Relaxed structures: Zn3STe2

One point defect at a time was put into Zn3STe2: Te vacancy (site 2 of 4); Te vacancy (site 3 of 4). The perfect cell has 36 atoms. Its lattice was held, and the atoms relaxed.

A neutral Te vacancy (site 2 of 4) in Zn3STe2 (P3m1), 36-atom cell, relaxed in PBEsol (VASP):
{"group": "P31m", "cell": {"a": 7.145, "c": 20.329}, "sites": [["S", "3c", 0, 0.6703, 0.3012], ["S", "3c", 0, 0.6762, 0.617], ["Te", "1a", 0, 0, 0.1351], ["Te", "1a", 0, 0, 0.7832], ["Te", "2b", "1/3", "2/3", 0.1365], ["Te", "2b", "1/3", "2/3", 0.465], ["Te", "2b", "1/3", "2/3", 0.7764], ["Te", "3c", 0, 0.6643, 0.9574], ["Zn", "1a", 0, 0, 0.0042], ["Zn", "1a", 0, 0, 0.309], ["Zn", "1a", 0, 0, 0.654], ["Zn", "2b", "1/3", "2/3", 0.0071], ["Zn", "2b", "1/3", "2/3", 0.3378], ["Zn", "2b", "1/3", "2/3", 0.6441], ["Zn", "3c", 0, 0.6621, 0.8274], ["Zn", "3c", 0, 0.6665, 0.1859], ["Zn", "3c", 0, 0.7569, 0.5021]]}

A neutral Te vacancy (site 3 of 4) in Zn3STe2 (P3m1), 36-atom cell, relaxed in PBEsol (VASP):
{"group": "P31m", "cell": {"a": 7.145, "c": 20.329}, "sites": [["S", "3c", 0, 0.6647, 0.2977], ["S", "3c", 0, 0.6702, 0.6245], ["Te", "1a", 0, 0, 0.1379], ["Te", "1a", 0, 0, 0.4587], ["Te", "2b", "1/3", "2/3", 0.13], ["Te", "2b", "1/3", "2/3", 0.4594], ["Te", "2b", "1/3", "2/3", 0.789], ["Te", "3c", 0, 0.6771, 0.9532], ["Zn", "1a", 0, 0, 0.0106], ["Zn", "1a", 0, 0, 0.3266], ["Zn", "1a", 0, 0, 0.6313], ["Zn", "2b", "1/3", "2/3", 0.3286], ["Zn", "2b", "1/3", "2/3", 0.6616], ["Zn", "2b", "1/3", "2/3", 0.9986], ["Zn", "3c", 0, 0.6611, 0.1823], ["Zn", "3c", 0, 0.6658, 0.5092], ["Zn", "3c", 0, 0.7616, 0.8232]]}
